Crystal record: Cu3Sn2Bi (P-3m1)

The starting structure is that of SnCu (P6_3/mmc), with 1/3 of the Sn replaced by Bi in one ordered arrangement.

We optimised the atoms and lattice with plane-wave PBE in VASP, keeping the symmetry. For comparison we relaxed it with the machine-learned potential PET-OMat-S.

Computing times, on virtual CPUs of a shared server
Method | k-points | One run
PBE (VASP) | 8×8×2 | 3.6 min on 2 CPUs
r2SCAN (VASP) | 8×8×2 | 2.9 min on 16 CPUs
PET-OMat-S | n/a | under 1 s on 1 CPU
One run is the wall time to compute the 12-atom cell from scratch, at fixed geometry with those k-points, plus any analysis of its bands, orbitals and charges, which differs between methods.

The density of states is a broadened average over interpolated bands, and can be 20% or more from the value at the Fermi level itself. The k-mesh alone can make changes of about 3% in the density of states, so its trend here is hardly resolved.

The crystal is trigonal (P-3m1). Its primitive cell in POSCAR format:
Cu3Sn2Bi
1.0
2.1372 -3.7017 0
2.1372 3.7017 0
0 0 15.3929
Cu Sn Bi
6 4 2
Direct
0 0 0.8264
0 0 0
0 0 0.1736
0 0 0.3371
0 0 0.5
0 0 0.6629
0.6667 0.3333 0.2562
0.3333 0.6667 0.4187
0.6667 0.3333 0.5813
0.3333 0.6667 0.7438
0.6667 0.3333 0.9123
0.3333 0.6667 0.0877

Property | Method and value
Formation energy (eV/atom) | PBE gives 0.027, PET-OMat-S gives 0.039
Bulk modulus (GPa) | PET-OMat-S gives 67
Density of states within 0.4 eV of E_F (states/eV per atom) | PBE gives 0.40

At 0 K, local-orbital PBEsol in the program CP2K finds it unstable, with imaginary vibration at the zone centre (down to 89i cm⁻¹). In PBE it is unstable against its elements.